Relaxed structures: In5P2Sb3

The outermost plane of In on both faces of a (010) film of In5P2Sb3 was replaced by Al or Ga. The film has 30 atoms in its cell. They relaxed, at the in-plane lattice that an earlier step gave it.

A (010) film of In5P2Sb3, about 9 Å thick (on the ordered crystal's own axes), relaxed in PBEsol:
30
Lattice="21.6295 0 0 0 3.9284 0 0 0 18.769" pbc="T T F"
Sb 0 0 6.395
Sb 4.585 0 6.42
Sb 17.045 0 6.42
P 8.845 0 6.51
P 12.785 0 6.51
In 7.068 1.964 6.514
In 10.815 1.964 6.475
In 14.562 1.964 6.514
In 2.293 1.964 6.708
In 19.337 1.964 6.708
In 0 0 9.384
In 3.919 0 9.384
In 8.564 0 9.384
In 13.065 0 9.384
In 17.711 0 9.384
P 2.098 1.964 9.384
Sb 6.316 1.964 9.384
Sb 10.815 1.964 9.384
Sb 15.313 1.964 9.384
P 19.532 1.964 9.384
In 2.293 1.964 12.061
In 19.337 1.964 12.061
Sb 4.585 0 12.349
P 8.845 0 12.259
P 12.785 0 12.259
Sb 17.045 0 12.349
In 7.068 1.964 12.255
In 10.815 1.964 12.294
In 14.562 1.964 12.255
Sb 0 0 12.374

A (010) film of In5P2Sb3, about 9 Å thick (on the ordered crystal's own axes), relaxed in r2SCAN:
30
Lattice="21.6295 0 0 0 3.9284 0 0 0 18.769" pbc="T T F"
Sb 4.538 0 6.329
Sb 17.091 0 6.329
Sb 0 0 6.36
P 8.83 0 6.434
P 12.799 0 6.434
In 7.049 1.964 6.499
In 10.815 1.964 6.458
In 14.581 1.964 6.499
In 2.28 1.964 6.696
In 19.349 1.964 6.696
In 0 0 9.384
In 3.981 0 9.384
In 8.589 0 9.384
In 13.041 0 9.384
In 17.649 0 9.384
P 2.133 1.964 9.384
Sb 6.378 1.964 9.384
Sb 10.815 1.964 9.384
Sb 15.252 1.964 9.384
P 19.496 1.964 9.384
In 2.28 1.964 12.073
In 19.349 1.964 12.073
P 8.83 0 12.335
P 12.799 0 12.335
In 7.049 1.964 12.27
In 10.815 1.964 12.311
In 14.581 1.964 12.27
Sb 0 0 12.409
Sb 4.538 0 12.44
Sb 17.091 0 12.44

A (010) film of In5P2Sb3, about 9 Å thick (on the ordered crystal's own axes), with Al for the outermost In, relaxed in PBEsol:
30
Lattice="21.6295 0 0 0 3.9284 0 0 0 18.9776" pbc="T T F"
Sb 0 0 6.544
P 8.998 0 6.531
P 12.632 0 6.531
Al 10.815 1.964 6.74
Sb 4.856 0 6.758
Sb 16.774 0 6.758
In 2.395 1.964 6.812
In 19.235 1.964 6.812
Al 7.546 1.964 6.931
Al 14.084 1.964 6.931
In 0 0 9.489
In 3.866 0 9.489
In 8.632 0 9.489
In 12.997 0 9.489
In 17.764 0 9.489
P 2.079 1.964 9.489
Sb 6.443 1.964 9.489
Sb 10.815 1.964 9.489
Sb 15.187 1.964 9.489
P 19.551 1.964 9.489
Al 7.546 1.964 12.047
Al 14.084 1.964 12.047
Sb 4.856 0 12.219
Sb 16.774 0 12.219
In 2.395 1.964 12.165
Al 10.815 1.964 12.238
In 19.235 1.964 12.165
Sb 0 0 12.434
P 8.998 0 12.446
P 12.632 0 12.446

A (010) film of In5P2Sb3, about 9 Å thick (on the ordered crystal's own axes), with Al for the outermost In, relaxed in r2SCAN:
30
Lattice="21.6295 0 0 0 3.9284 0 0 0 18.9776" pbc="T T F"
Sb 0 0 6.515
P 8.951 0 6.506
P 12.679 0 6.506
Sb 4.752 0 6.629
Sb 16.877 0 6.629
Al 10.815 1.964 6.73
In 2.359 1.964 6.799
In 19.271 1.964 6.799
Al 7.51 1.964 6.891
Al 14.119 1.964 6.891
In 0 0 9.489
In 3.96 0 9.489
In 8.652 0 9.489
In 12.977 0 9.489
In 17.67 0 9.489
P 2.14 1.964 9.489
Sb 6.503 1.964 9.489
Sb 10.815 1.964 9.489
Sb 15.126 1.964 9.489
P 19.49 1.964 9.489
Al 7.51 1.964 12.087
Al 14.119 1.964 12.087
In 2.359 1.964 12.179
Al 10.815 1.964 12.248
In 19.271 1.964 12.179
Sb 4.752 0 12.348
Sb 16.877 0 12.348
Sb 0 0 12.463
P 8.951 0 12.472
P 12.679 0 12.472

A (010) film of In5P2Sb3, about 9 Å thick (on the ordered crystal's own axes), with Ga for the outermost In, relaxed in PBEsol:
30
Lattice="21.6295 0 0 0 3.9284 0 0 0 18.9776" pbc="T T F"
Sb 0 0 6.487
P 8.958 0 6.619
P 12.671 0 6.619
Ga 10.815 1.964 6.719
Sb 4.751 0 6.755
Sb 16.878 0 6.755
In 2.337 1.964 6.815
In 19.292 1.964 6.815
Ga 7.491 1.964 6.885
Ga 14.138 1.964 6.885
In 0 0 9.489
In 3.802 0 9.489
In 8.612 0 9.489
In 13.018 0 9.489
In 17.828 0 9.489
P 2.012 1.964 9.489
Sb 6.355 1.964 9.489
Sb 10.815 1.964 9.489
Sb 15.275 1.964 9.489
P 19.617 1.964 9.489
Ga 7.491 1.964 12.092
Ga 14.138 1.964 12.092
Sb 4.751 0 12.223
Sb 16.878 0 12.223
In 2.337 1.964 12.162
In 19.292 1.964 12.162
Ga 10.815 1.964 12.259
P 8.958 0 12.358
P 12.671 0 12.358
Sb 0 0 12.49

A (010) film of In5P2Sb3, about 9 Å thick (on the ordered crystal's own axes), with Ga for the outermost In, relaxed in r2SCAN:
30
Lattice="21.6295 0 0 0 3.9284 0 0 0 18.9776" pbc="T T F"
Sb 0 0 6.269
Sb 4.516 0 6.632
P 8.894 0 6.561
P 12.736 0 6.561
Sb 17.114 0 6.632
Ga 10.815 1.964 6.684
In 2.217 1.964 6.807
In 19.413 1.964 6.807
Ga 7.521 1.964 6.93
Ga 14.109 1.964 6.93
In 0 0 9.489
In 3.865 0 9.489
In 8.636 0 9.489
In 12.993 0 9.489
In 17.764 0 9.489
P 1.997 1.964 9.489
Sb 6.396 1.964 9.489
Sb 10.815 1.964 9.489
Sb 15.234 1.964 9.489
P 19.632 1.964 9.489
Ga 7.521 1.964 12.047
Ga 14.109 1.964 12.047
In 2.217 1.964 12.171
In 19.413 1.964 12.171
Sb 4.516 0 12.345
Sb 17.114 0 12.345
Ga 10.815 1.964 12.294
P 8.894 0 12.417
P 12.736 0 12.417
Sb 0 0 12.709
